Relaxed structures: Ga3AlAsSb3

A uniaxial stress strained Ga3AlAsSb3 along [11-20]. Positive strain is tensile. Indices refer to the conventional cell of the ordered crystal (P3m1). The atoms and the rest of the lattice relaxed, so that the only stress is the imposed one.

Ga3AlAsSb3 (P3m1), relaxed in r2SCAN (our DFT code):
{"group": "P3m1", "cell": {"a": 4.253, "c": 14.04}, "sites": [["Al", "1b", "1/3", "2/3", 0.4971], ["As", "1b", "1/3", "2/3", 0.1865], ["Ga", "1b", "1/3", "2/3", 0.0103], ["Ga", "1c", "2/3", "1/3", 0.2397], ["Ga", "1c", "2/3", "1/3", 0.7548], ["Sb", "1b", "1/3", "2/3", 0.688], ["Sb", "1c", "2/3", "1/3", 0.4298], ["Sb", "1c", "2/3", "1/3", 0.9437]]}

Ga3AlAsSb3 (P3m1), relaxed in PBEsol (our DFT code):
{"group": "P3m1", "cell": {"a": 4.239, "c": 13.99}, "sites": [["Al", "1b", "1/3", "2/3", 0.4971], ["As", "1b", "1/3", "2/3", 0.1869], ["Ga", "1b", "1/3", "2/3", 0.0104], ["Ga", "1c", "2/3", "1/3", 0.2393], ["Ga", "1c", "2/3", "1/3", 0.7549], ["Sb", "1b", "1/3", "2/3", 0.6881], ["Sb", "1c", "2/3", "1/3", 0.4294], ["Sb", "1c", "2/3", "1/3", 0.9437]]}

Ga3AlAsSb3 (P3m1), relaxed in r2SCAN+SOC (our DFT code):
{"group": "P3m1", "cell": {"a": 4.253, "c": 14.04}, "sites": [["Al", "1b", "1/3", "2/3", 0.4971], ["As", "1b", "1/3", "2/3", 0.1866], ["Ga", "1b", "1/3", "2/3", 0.0104], ["Ga", "1c", "2/3", "1/3", 0.2396], ["Ga", "1c", "2/3", "1/3", 0.7548], ["Sb", "1b", "1/3", "2/3", 0.688], ["Sb", "1c", "2/3", "1/3", 0.4297], ["Sb", "1c", "2/3", "1/3", 0.9437]]}

Ga3AlAsSb3 (P3m1), relaxed in HSE06 (our DFT code):
{"group": "P3m1", "cell": {"a": 4.257, "c": 14.039}, "sites": [["Al", "1b", "1/3", "2/3", 0.4972], ["As", "1b", "1/3", "2/3", 0.1867], ["Ga", "1b", "1/3", "2/3", 0.0101], ["Ga", "1c", "2/3", "1/3", 0.24], ["Ga", "1c", "2/3", "1/3", 0.7543], ["Sb", "1b", "1/3", "2/3", 0.6878], ["Sb", "1c", "2/3", "1/3", 0.4302], ["Sb", "1c", "2/3", "1/3", 0.9435]]}

Ga3AlAsSb3 (P3m1), relaxed in HSE12s (our DFT code):
{"group": "P3m1", "cell": {"a": 4.254, "c": 14.031}, "sites": [["Al", "1b", "1/3", "2/3", 0.4972], ["As", "1b", "1/3", "2/3", 0.1867], ["Ga", "1b", "1/3", "2/3", 0.0101], ["Ga", "1c", "2/3", "1/3", 0.24], ["Ga", "1c", "2/3", "1/3", 0.7543], ["Sb", "1b", "1/3", "2/3", 0.6877], ["Sb", "1c", "2/3", "1/3", 0.4302], ["Sb", "1c", "2/3", "1/3", 0.9435]]}

Ga3AlAsSb3 (P3m1), relaxed in LDA (CP2K):
{"group": "P3m1", "cell": {"a": 4.203, "c": 13.876}, "sites": [["Al", "1b", "1/3", "2/3", 0.4971], ["As", "1b", "1/3", "2/3", 0.1868], ["Ga", "1b", "1/3", "2/3", 0.0101], ["Ga", "1c", "2/3", "1/3", 0.2398], ["Ga", "1c", "2/3", "1/3", 0.7547], ["Sb", "1b", "1/3", "2/3", 0.6879], ["Sb", "1c", "2/3", "1/3", 0.4299], ["Sb", "1c", "2/3", "1/3", 0.9436]]}

Ga3AlAsSb3 (P3m1), -1% uniaxial strain along [11-20], relaxed in r2SCAN (our DFT code):
{"group": "Cm", "cell": {"a": 7.39, "b": 4.211, "c": 14.058, "beta": 90.01}, "sites": [["Al", "2a", 0.1668, 0.5, 0.4973], ["As", "2a", 0.1652, 0.5, 0.1864], ["Ga", "2a", 0.1665, 0.5, 0.0105], ["Ga", "2a", 0.3326, 0, 0.2398], ["Ga", "2a", 0.3337, 0, 0.755], ["Sb", "2a", 0.1654, 0.5, 0.6879], ["Sb", "2a", 0.3348, 0, 0.9435], ["Sb", "2a", 0.335, 0, 0.4295]]}

Ga3AlAsSb3 (P3m1), -1% uniaxial strain along [11-20], relaxed in PBEsol (our DFT code):
{"group": "Cm", "cell": {"a": 7.368, "b": 4.197, "c": 14.009, "beta": 90.0}, "sites": [["Al", "2a", 0.1668, 0.5, 0.4973], ["As", "2a", 0.165, 0.5, 0.1867], ["Ga", "2a", 0.1665, 0.5, 0.0106], ["Ga", "2a", 0.3326, 0, 0.2394], ["Ga", "2a", 0.3338, 0, 0.7551], ["Sb", "2a", 0.1654, 0.5, 0.6879], ["Sb", "2a", 0.3349, 0, 0.9436], ["Sb", "2a", 0.3351, 0, 0.4291]]}

Ga3AlAsSb3 (P3m1), -1% uniaxial strain along [11-20], relaxed in r2SCAN+SOC (our DFT code):
{"group": "Cm", "cell": {"a": 7.389, "b": 4.21, "c": 14.058, "beta": 90.0}, "sites": [["Al", "2a", 0.1668, 0.5, 0.4973], ["As", "2a", 0.1652, 0.5, 0.1865], ["Ga", "2a", 0.1666, 0.5, 0.0106], ["Ga", "2a", 0.3327, 0, 0.2397], ["Ga", "2a", 0.3335, 0, 0.755], ["Sb", "2a", 0.1653, 0.5, 0.6878], ["Sb", "2a", 0.3348, 0, 0.9435], ["Sb", "2a", 0.3351, 0, 0.4294]]}

Ga3AlAsSb3 (P3m1), -1% uniaxial strain along [11-20], relaxed in HSE06 (our DFT code):
{"group": "Cm", "cell": {"a": 7.396, "b": 4.215, "c": 14.058, "beta": 90.01}, "sites": [["Al", "2a", 0.1667, 0.5, 0.4974], ["As", "2a", 0.1652, 0.5, 0.1866], ["Ga", "2a", 0.1665, 0.5, 0.0103], ["Ga", "2a", 0.3327, 0, 0.2401], ["Ga", "2a", 0.3337, 0, 0.7546], ["Sb", "2a", 0.1654, 0.5, 0.6876], ["Sb", "2a", 0.3348, 0, 0.9434], ["Sb", "2a", 0.335, 0, 0.4299]]}

Ga3AlAsSb3 (P3m1), -1% uniaxial strain along [11-20], relaxed in LDA (CP2K):
{"group": "Cm", "cell": {"a": 7.305, "b": 4.162, "c": 13.895, "beta": 90.0}, "sites": [["Al", "2a", 0.1668, 0.5, 0.5027], ["As", "2a", 0.165, 0.5, 0.8133], ["Ga", "2a", 0.1664, 0.5, 0.9897], ["Ga", "2a", 0.3326, 0, 0.7602], ["Ga", "2a", 0.3338, 0, 0.2451], ["Sb", "2a", 0.1655, 0.5, 0.3122], ["Sb", "2a", 0.3348, 0, 0.0565], ["Sb", "2a", 0.3351, 0, 0.5704]]}

Ga3AlAsSb3 (P3m1), -2% uniaxial strain along [11-20], relaxed in r2SCAN (our DFT code):
{"group": "Cm", "cell": {"a": 7.412, "b": 4.168, "c": 14.075, "beta": 90.01}, "sites": [["Al", "2a", 0.1668, 0.5, 0.4975], ["As", "2a", 0.1637, 0.5, 0.1863], ["Ga", "2a", 0.1664, 0.5, 0.0107], ["Ga", "2a", 0.332, 0, 0.2398], ["Ga", "2a", 0.334, 0, 0.7552], ["Sb", "2a", 0.1641, 0.5, 0.6877], ["Sb", "2a", 0.3362, 0, 0.9434], ["Sb", "2a", 0.3367, 0, 0.4292]]}

Ga3AlAsSb3 (P3m1), -2% uniaxial strain along [11-20], relaxed in PBEsol (our DFT code):
{"group": "Cm", "cell": {"a": 7.392, "b": 4.154, "c": 14.028, "beta": 90.0}, "sites": [["Al", "2a", 0.167, 0.5, 0.4975], ["As", "2a", 0.1633, 0.5, 0.1866], ["Ga", "2a", 0.1663, 0.5, 0.0108], ["Ga", "2a", 0.3319, 0, 0.2395], ["Ga", "2a", 0.334, 0, 0.7553], ["Sb", "2a", 0.164, 0.5, 0.6878], ["Sb", "2a", 0.3364, 0, 0.9434], ["Sb", "2a", 0.337, 0, 0.4288]]}

Ga3AlAsSb3 (P3m1), -2% uniaxial strain along [11-20], relaxed in r2SCAN+SOC (our DFT code):
{"group": "Cm", "cell": {"a": 7.411, "b": 4.168, "c": 14.075, "beta": 90.01}, "sites": [["Al", "2a", 0.1668, 0.5, 0.4974], ["As", "2a", 0.1638, 0.5, 0.1864], ["Ga", "2a", 0.1665, 0.5, 0.0108], ["Ga", "2a", 0.332, 0, 0.2397], ["Ga", "2a", 0.3338, 0, 0.7552], ["Sb", "2a", 0.1641, 0.5, 0.6877], ["Sb", "2a", 0.3362, 0, 0.9434], ["Sb", "2a", 0.3367, 0, 0.4292]]}

Ga3AlAsSb3 (P3m1), -2% uniaxial strain along [11-20], relaxed in HSE06 (our DFT code):
{"group": "Cm", "cell": {"a": 7.418, "b": 4.172, "c": 14.077, "beta": 90.01}, "sites": [["Al", "2a", 0.1668, 0.5, 0.4975], ["As", "2a", 0.1638, 0.5, 0.1865], ["Ga", "2a", 0.1664, 0.5, 0.0105], ["Ga", "2a", 0.3321, 0, 0.2401], ["Ga", "2a", 0.3339, 0, 0.7548], ["Sb", "2a", 0.1642, 0.5, 0.6875], ["Sb", "2a", 0.3362, 0, 0.9432], ["Sb", "2a", 0.3366, 0, 0.4296]]}

Ga3AlAsSb3 (P3m1), -2% uniaxial strain along [11-20], relaxed in LDA (CP2K):
{"group": "Cm", "cell": {"a": 7.328, "b": 4.12, "c": 13.914, "beta": 90.0}, "sites": [["Al", "2a", 0.1669, 0.5, 0.5025], ["As", "2a", 0.1633, 0.5, 0.8134], ["Ga", "2a", 0.1662, 0.5, 0.9895], ["Ga", "2a", 0.3319, 0, 0.7601], ["Ga", "2a", 0.3342, 0, 0.2449], ["Sb", "2a", 0.1643, 0.5, 0.3124], ["Sb", "2a", 0.3362, 0, 0.0567], ["Sb", "2a", 0.3369, 0, 0.5707]]}

Ga3AlAsSb3 (P3m1), -3% uniaxial strain along [11-20], relaxed in r2SCAN (our DFT code):
{"group": "Cm", "cell": {"a": 7.434, "b": 4.125, "c": 14.092, "beta": 90.01}, "sites": [["Al", "2a", 0.1668, 0.5, 0.4976], ["As", "2a", 0.1623, 0.5, 0.1862], ["Ga", "2a", 0.1663, 0.5, 0.011], ["Ga", "2a", 0.3315, 0, 0.2398], ["Ga", "2a", 0.3342, 0, 0.7554], ["Sb", "2a", 0.1629, 0.5, 0.6875], ["Sb", "2a", 0.3376, 0, 0.9433], ["Sb", "2a", 0.3383, 0, 0.4289]]}

Ga3AlAsSb3 (P3m1), -3% uniaxial strain along [11-20], relaxed in PBEsol (our DFT code):
{"group": "Cm", "cell": {"a": 7.415, "b": 4.112, "c": 14.049, "beta": 90.0}, "sites": [["Al", "2a", 0.1671, 0.5, 0.4977], ["As", "2a", 0.1618, 0.5, 0.1865], ["Ga", "2a", 0.1662, 0.5, 0.0111], ["Ga", "2a", 0.3313, 0, 0.2396], ["Ga", "2a", 0.3343, 0, 0.7555], ["Sb", "2a", 0.1627, 0.5, 0.6876], ["Sb", "2a", 0.3378, 0, 0.9433], ["Sb", "2a", 0.3389, 0, 0.4285]]}

Ga3AlAsSb3 (P3m1), -3% uniaxial strain along [11-20], relaxed in r2SCAN+SOC (our DFT code):
{"group": "Cm", "cell": {"a": 7.433, "b": 4.125, "c": 14.093, "beta": 90.01}, "sites": [["Al", "2a", 0.1669, 0.5, 0.4976], ["As", "2a", 0.1624, 0.5, 0.1863], ["Ga", "2a", 0.1663, 0.5, 0.011], ["Ga", "2a", 0.3315, 0, 0.2398], ["Ga", "2a", 0.3341, 0, 0.7555], ["Sb", "2a", 0.1628, 0.5, 0.6875], ["Sb", "2a", 0.3376, 0, 0.9433], ["Sb", "2a", 0.3384, 0, 0.4289]]}

Ga3AlAsSb3 (P3m1), -3% uniaxial strain along [11-20], relaxed in HSE06 (our DFT code):
{"group": "Cm", "cell": {"a": 7.439, "b": 4.129, "c": 14.095, "beta": 90.01}, "sites": [["Al", "2a", 0.1668, 0.5, 0.4977], ["As", "2a", 0.1624, 0.5, 0.1864], ["Ga", "2a", 0.1664, 0.5, 0.0108], ["Ga", "2a", 0.3316, 0, 0.2402], ["Ga", "2a", 0.3342, 0, 0.755], ["Sb", "2a", 0.1629, 0.5, 0.6873], ["Sb", "2a", 0.3376, 0, 0.9431], ["Sb", "2a", 0.3382, 0, 0.4293]]}

Ga3AlAsSb3 (P3m1), -3% uniaxial strain along [11-20], relaxed in HSE12s (our DFT code):
{"group": "Cm", "cell": {"a": 7.433, "b": 4.126, "c": 14.086, "beta": 90.01}, "sites": [["Al", "2a", 0.1667, 0.5, 0.4977], ["As", "2a", 0.1625, 0.5, 0.1864], ["Ga", "2a", 0.1663, 0.5, 0.0108], ["Ga", "2a", 0.3316, 0, 0.2402], ["Ga", "2a", 0.3342, 0, 0.755], ["Sb", "2a", 0.163, 0.5, 0.6872], ["Sb", "2a", 0.3375, 0, 0.9431], ["Sb", "2a", 0.3381, 0, 0.4294]]}

Ga3AlAsSb3 (P3m1), -3% uniaxial strain along [11-20], relaxed in LDA (CP2K):
{"group": "Cm", "cell": {"a": 7.35, "b": 4.078, "c": 13.933, "beta": 90.0}, "sites": [["Al", "2a", 0.1671, 0.5, 0.5024], ["As", "2a", 0.1618, 0.5, 0.8135], ["Ga", "2a", 0.1661, 0.5, 0.9893], ["Ga", "2a", 0.3314, 0, 0.76], ["Ga", "2a", 0.3345, 0, 0.2446], ["Sb", "2a", 0.163, 0.5, 0.3126], ["Sb", "2a", 0.3376, 0, 0.0568], ["Sb", "2a", 0.3386, 0, 0.571]]}

Ga3AlAsSb3 (P3m1), -3% uniaxial strain along [11-20], other dimensions held, relaxed in r2SCAN (our DFT code):
{"group": "Cm", "cell": {"a": 7.367, "b": 4.125, "c": 14.04, "beta": 90.0}, "sites": [["Al", "2a", 0.1669, 0.5, 0.5023], ["As", "2a", 0.1631, 0.5, 0.8137], ["Ga", "2a", 0.1663, 0.5, 0.9889], ["Ga", "2a", 0.3319, 0, 0.7602], ["Ga", "2a", 0.334, 0, 0.2445], ["Sb", "2a", 0.1636, 0.5, 0.3125], ["Sb", "2a", 0.3367, 0, 0.0568], ["Sb", "2a", 0.3374, 0, 0.5713]]}

Ga3AlAsSb3 (P3m1), -3% uniaxial strain along [11-20], other dimensions held, relaxed in PBEsol (our DFT code):
{"group": "Cm", "cell": {"a": 7.343, "b": 4.112, "c": 13.99, "beta": 90.0}, "sites": [["Al", "2a", 0.1672, 0.5, 0.5022], ["As", "2a", 0.1627, 0.5, 0.8134], ["Ga", "2a", 0.1663, 0.5, 0.9888], ["Ga", "2a", 0.3317, 0, 0.7605], ["Ga", "2a", 0.334, 0, 0.2443], ["Sb", "2a", 0.1635, 0.5, 0.3125], ["Sb", "2a", 0.3368, 0, 0.0568], ["Sb", "2a", 0.3378, 0, 0.5717]]}

Ga3AlAsSb3 (P3m1), -3% uniaxial strain along [11-20], other dimensions held, relaxed in r2SCAN+SOC (our DFT code):
{"group": "Cm", "cell": {"a": 7.366, "b": 4.125, "c": 14.039, "beta": 90.0}, "sites": [["Al", "2a", 0.1669, 0.5, 0.5023], ["As", "2a", 0.1632, 0.5, 0.8137], ["Ga", "2a", 0.1663, 0.5, 0.9889], ["Ga", "2a", 0.3319, 0, 0.7603], ["Ga", "2a", 0.334, 0, 0.2444], ["Sb", "2a", 0.1636, 0.5, 0.3126], ["Sb", "2a", 0.3367, 0, 0.0568], ["Sb", "2a", 0.3374, 0, 0.5713]]}

Ga3AlAsSb3 (P3m1), -3% uniaxial strain along [11-20], other dimensions held, relaxed in HSE06 (our DFT code):
{"group": "Cm", "cell": {"a": 7.374, "b": 4.129, "c": 14.039, "beta": 90.0}, "sites": [["Al", "2a", 0.1668, 0.5, 0.5022], ["As", "2a", 0.1632, 0.5, 0.8135], ["Ga", "2a", 0.1664, 0.5, 0.9891], ["Ga", "2a", 0.332, 0, 0.7599], ["Ga", "2a", 0.334, 0, 0.2449], ["Sb", "2a", 0.1636, 0.5, 0.3128], ["Sb", "2a", 0.3367, 0, 0.057], ["Sb", "2a", 0.3373, 0, 0.5708]]}

Ga3AlAsSb3 (P3m1), -3% uniaxial strain along [11-20], other dimensions held, relaxed in LDA (CP2K):
{"group": "Cm", "cell": {"a": 7.281, "b": 4.078, "c": 13.877, "beta": 90.0}, "sites": [["Al", "2a", 0.167, 0.5, 0.5023], ["As", "2a", 0.163, 0.5, 0.8135], ["Ga", "2a", 0.1662, 0.5, 0.9892], ["Ga", "2a", 0.3321, 0, 0.7601], ["Ga", "2a", 0.334, 0, 0.2445], ["Sb", "2a", 0.1635, 0.5, 0.3127], ["Sb", "2a", 0.3367, 0, 0.0569], ["Sb", "2a", 0.3375, 0, 0.5712]]}
